Trigonal Nb3Mo3Al2C4 from first principles

This crystal was derived from Ta3Mo3Al2C4 (P3m1; itself made from Ta3AlC2 by substitution) by replacing Ta by Nb.

GPAW relaxed the cell in PBEsol, with GPAW's PBE PAW data sets, plane waves to 550 eV, Gaussian smearing of 0.1 eV. A copy was also relaxed with the machine-learned potential PET-OMat-S.

Computing times, on virtual CPUs of a shared server
Method | k-points | One run
PBEsol (GPAW) | 11×11×2 | 98 s on 8 CPUs
LAK (VASP) | 11×11×2 | not given
PET-OMat-S | n/a | under 1 s on 1 CPU
One run is the wall time to compute the 12-atom cell from scratch, at fixed geometry with those k-points, plus any analysis of its bands, orbitals and charges, which differs between methods.

The density of states is a broadened average over interpolated bands, and can be 20% or more from the value at the Fermi level itself. The formation energy's elemental references include diamond-cubic C.

data_Nb3Mo3Al2C4
_symmetry_space_group_name_H-M 'P3m1'
_symmetry_Int_Tables_number 156
_cell_length_a 3.058
_cell_length_b 3.058
_cell_length_c 18.847
_cell_angle_alpha 90
_cell_angle_beta 90
_cell_angle_gamma 120
loop_
_atom_site_label
_atom_site_fract_x
_atom_site_fract_y
_atom_site_fract_z
C1 0.6667 0.3333 0.4338
C2 0.6667 0.3333 0.065
C3 0.3333 0.6667 0.5692
C4 0.3333 0.6667 0.9287
Al1 0 0 0.2491
Al2 0 0 0.7541
Mo1 0.6667 0.3333 0.8689
Mo2 0 0 0.5015
Mo3 0 0 0.9981
Nb1 0.3333 0.6667 0.1286
Nb2 0.6667 0.3333 0.6337
Nb3 0.3333 0.6667 0.3693

Formation energy (eV/atom): PBEsol gives −0.309, PET-OMat-S gives −0.277
Volume per atom (Å³): PBEsol gives 12.72, PET-OMat-S gives 13.13
Bulk modulus (GPa): PET-OMat-S gives 191
Density of states within 0.4 eV of E_F (states/eV per atom): PBEsol gives 0.55

It has no band gap in PBEsol, and the states at the Fermi level are mainly Mo d and Nb d.

At 0 K, PET-OMat-S finds no imaginary vibration in a supercell of 48 atoms.